Relaxed structures: RbLiZnSe2

In RbLiZnSe2, a fraction x of the Zn atoms was replaced by Mg. Every composition used one cell of 10 atoms with 2 of these sites, and the atoms and the lattice relaxed.

RbLiZnSe2 (I-4m2), relaxed in optB86b-vdW (VASP):
{"group": "I-4m2", "cell": {"a": 4.142, "c": 14.026}, "sites": [["Li", "2d", 0, 0.5, 0.75], ["Rb", "2a", 0, 0, 0], ["Se", "4e", 0, 0, 0.3539], ["Zn", "2c", 0, 0.5, 0.25]]}

Rb2Li2MgZnSe4 (C222), relaxed in PBEsol (our DFT code):
{"group": "C222", "cell": {"a": 5.924, "b": 13.998, "c": 5.926}, "sites": [["Li", "2a", 0, 0, 0], ["Li", "2c", 0, 0.5, 0.5], ["Mg", "2d", 0, 0, 0.5], ["Rb", "4k", 0.25, 0.25, 0.7538], ["Se", "8l", 0.2435, 0.397, 0.2438], ["Zn", "2b", 0, 0.5, 0]]}

Rb2Li2MgZnSe4 (C222), relaxed in optB86b-vdW (VASP):
{"group": "C222", "cell": {"a": 5.956, "b": 14.054, "c": 5.958}, "sites": [["Li", "2a", 0, 0, 0], ["Li", "2c", 0, 0.5, 0.5], ["Mg", "2d", 0, 0, 0.5], ["Rb", "4k", 0.25, 0.25, 0.7536], ["Se", "8l", 0.2451, 0.3962, 0.2454], ["Zn", "2b", 0, 0.5, 0]]}

Rb2Li2MgZnSe4 (C222), relaxed in mBEEF (VASP):
{"group": "C222", "cell": {"a": 5.971, "b": 14.403, "c": 6.001}, "sites": [["Li", "2a", 0, 0, 0], ["Li", "2c", 0, 0.5, 0.5], ["Mg", "2b", 0, 0.5, 0], ["Rb", "4k", 0.25, 0.25, 0.7459], ["Se", "8l", 0.2458, 0.0983, 0.2539], ["Zn", "2d", 0, 0, 0.5]]}

Rb2Li2MgZnSe4 (C222), relaxed in r2SCAN+D3(BJ)-ATM (our DFT code):
{"group": "C222", "cell": {"a": 5.932, "b": 14.064, "c": 5.933}, "sites": [["Li", "2a", 0, 0, 0], ["Li", "2c", 0, 0.5, 0.5], ["Mg", "2d", 0, 0, 0.5], ["Rb", "4k", 0.25, 0.25, 0.7535], ["Se", "8l", 0.2445, 0.3981, 0.2448], ["Zn", "2b", 0, 0.5, 0]]}

RbLiMgSe2 (I-4m2), relaxed in r2SCAN (our DFT code):
{"group": "I-4m2", "cell": {"a": 4.296, "c": 14.233}, "sites": [["Li", "2d", 0, 0.5, 0.75], ["Mg", "2c", 0, 0.5, 0.25], ["Rb", "2a", 0, 0, 0], ["Se", "4e", 0, 0, 0.3507]]}

RbLiMgSe2 (I-4m2), relaxed in optB86b-vdW (VASP):
{"group": "I-4m2", "cell": {"a": 4.279, "c": 14.087}, "sites": [["Li", "2c", 0, 0.5, 0.25], ["Mg", "2d", 0, 0.5, 0.75], ["Rb", "2a", 0, 0, 0], ["Se", "4e", 0, 0, 0.3536]]}

RbLiMgSe2 (I-4m2), relaxed in r2SCAN+D3(BJ)-ATM (our DFT code):
{"group": "I-4m2", "cell": {"a": 4.265, "c": 14.097}, "sites": [["Li", "2d", 0, 0.5, 0.75], ["Mg", "2c", 0, 0.5, 0.25], ["Rb", "2a", 0, 0, 0], ["Se", "4e", 0, 0, 0.352]]}
